Crystal record: Ru5Pt (P-62m)

The starting structure is a calculated one from the Alexandria database (agm003204088).

The geometry is from r2SCAN (500 eV cutoff) under symmetry constraints. Values from the hybrid HSE06 follow a separate relaxation.

Computing times, on virtual CPUs of a shared Intel Xeon server
Method | k-points | One run
r2SCAN | 9×9×8 | 86 s on 1 CPU
r2SCAN+SOC | 9×9×8 | 4 min on 4 CPUs
HSE06 | 7×7×7 | 2.4 min on 4 CPUs
One run is the wall time to compute the 6-atom cell from scratch, at fixed geometry with those k-points, plus any analysis of its bands, orbitals and charges, which differs between methods.

The plasma energy is the unscreened one, from the bands' slopes on the Fermi surface, which was sampled on a fine grid of its own, and not on the k-mesh. It is not the plasmon's energy, which is shifted by transitions between bands. Among metals that have been measured, Drude fits to optical data mostly come within 10% of such values for simple and noble metals. They are up to about 40% lower for transition metals and their compounds, and lower still for strongly correlated ones. The mean over directions is a root mean square, and can be far from the value in any one direction: here the values in the basal plane and along c differ by a factor of up to 1.6. Spin-orbit coupling can matter with Pt: in tests on metals with 5d elements, it lowered the plasma energy by 5% typically and 17% at most. The resistivity is only the part that phonons cause in a perfect, ordered crystal, by the Boltzmann equation with harmonic phonons and no thermal expansion. In tests, half of 74 compounds measured 1.1 to 2 times r2SCAN's value, or 1.2 to 2.1 times PBEsol's, in part from their defects. A quarter measured more, carbides often several times as much, and a few about a third less than was computed. Spin-orbit coupling is left out, and can matter with Pt: in tests with Ta, W, Re, Ir and Pt, leaving it out put the resistivity 4 to 36% low. The mean over directions is the inverse of the mean conductivity, and is near a polycrystal's value. HSE06 tends to make a metal's bands too wide and its moments too large, so a GGA is often nearer to measurement.

Formation energy (eV/atom): r2SCAN gives 0.005, HSE06 gives 0.014
Volume per atom (Å³): r2SCAN gives 13.76, HSE06 gives 13.47
Resistivity from phonons at 300 K (mean over directions), in μΩ cm: r2SCAN gives 17.1
Drude plasma energy (mean over directions), in eV: r2SCAN gives 5.08

It has no band gap in r2SCAN, and the states at the Fermi level are mainly Ru d. It has none in HSE06 either.

At 0 K, r2SCAN finds no imaginary vibration in a supercell of 162 atoms.

data_Ru5Pt
_symmetry_space_group_name_H-M 'P-62m'
_symmetry_Int_Tables_number 189
_cell_length_a 4.706
_cell_length_b 4.706
_cell_length_c 4.304
_cell_angle_alpha 90
_cell_angle_beta 90
_cell_angle_gamma 120
loop_
_atom_site_label
_atom_site_fract_x
_atom_site_fract_y
_atom_site_fract_z
Ru1 0.3333 0.6667 0
Ru2 0 0.3404 0.5
Pt1 0 0 0